Relaxed structures: Ni2AlO4

In Ni2AlO4, every Ni atom was replaced by Co or Pt. Each began in the structure of Ni2AlO4, and the atoms and the lattice relaxed within its symmetry.

Ni2AlO4 (Fd-3m), spin-polarized, relaxed in PBE:
{"group": "Fd-3m", "origin": 2, "cell": {"a": 8.167}, "sites": [["Al", "8b", 0.125, 0.125, 0.625], ["Ni", "16c", 0, 0, 0], ["O", "32e", 0.0034, 0.0034, 0.2466]]}

Co2AlO4 (Fd-3m), spin-polarized, relaxed in PBE:
{"group": "Fd-3m", "origin": 2, "cell": {"a": 8.251}, "sites": [["Al", "8b", 0.125, 0.125, 0.625], ["Co", "16c", 0, 0, 0], ["O", "32e", 0.0008, 0.0008, 0.2492]]}

Pt2AlO4 (Fd-3m), held on the lattice of Ni2AlO4, relaxed in PBE:
{"group": "Fd-3m", "origin": 2, "cell": {"a": 8.167}, "sites": [["Al", "8b", 0.125, 0.125, 0.625], ["O", "32e", 0.0056, 0.0056, 0.7444], ["Pt", "16c", 0, 0, 0]]}
